Relaxed structures: HfSnS4

Films of HfSnS4 with (110) faces were cut to different thicknesses. Each has the bulk's composition, and bare surfaces. Indices refer to the conventional cell of the ordered crystal (Imma). On the cubic axes of the simpler crystal in which Sn and Hf aren't told apart, (110) is of the type {100}. The in-plane lattice was held at the bulk's, and all atoms relaxed.

The (110) surface of HfSnS4 (Imma), 5.1 Å film, relaxed in r2SCAN (VASP):
12
Lattice="7.3752 0.0007 0 -0.1096 7.3743 0 0 0 15.6286" pbc="T T F"
S 0.273 3.967 6.042
S 7.319 0.386 6.449
S 3.322 7.372 6.377
S 3.742 3.473 6.618
Hf 1.707 2.073 6.825
Sn 2.118 5.233 6.789
Hf 7.202 0.166 8.804
Sn 3.94 7.082 8.84
S 5.724 5.485 9.011
S 1.489 1.953 9.179
S 1.819 5.846 9.252
S 5.288 1.571 9.586

The (110) surface of HfSnS4 (Imma), 7.7 Å film, relaxed in r2SCAN (VASP):
18
Lattice="7.3752 0.0007 0 -0.1096 7.3743 0 0 0 18.193" pbc="T T F"
S 0.329 3.886 6.156
S 3.784 3.335 6.335
S 3.431 7.336 6.443
S 0.045 0.23 6.626
Hf 1.742 1.943 6.748
Sn 2.272 5.157 6.744
S 5.497 1.838 9.041
S 5.511 5.585 9.009
Hf 0.039 0.04 9.096
Sn 3.727 0.04 9.096
S 1.832 1.869 9.184
S 1.846 5.617 9.152
Sn 5.071 2.298 11.449
Hf 5.602 5.512 11.445
S -0.077 7.223 11.567
S 3.912 0.118 11.75
S 3.559 4.119 11.858
S 7.015 3.568 12.037

The (110) surface of HfSnS4 (Imma), 10.3 Å film, relaxed in r2SCAN (VASP):
24
Lattice="7.3752 0.0007 0 -0.1096 7.3743 0 0 0 20.7574" pbc="T T F"
S 0.337 3.926 6.091
S 3.786 3.35 6.412
S 3.382 7.345 6.434
S 7.331 0.289 6.537
Hf 1.723 1.964 6.706
Sn 2.258 5.161 6.797
Hf 7.266 0.037 8.94
Sn 3.691 0.124 9.099
S 1.742 1.883 9.113
S 5.492 1.913 9.116
S 1.753 5.701 9.17
S 5.407 5.658 9.168
S 3.716 0.11 11.642
S 7.345 0.14 11.59
S 7.248 3.793 11.587
S 3.69 3.86 11.644
Sn 5.478 1.938 11.659
Hf 5.509 5.739 11.818
Sn 0.42 3.295 13.961
Hf 3.608 3.878 14.051
S 5.258 5.67 14.22
S 2.254 1.794 14.346
S 5.628 2.139 14.324
S 1.626 5.234 14.666
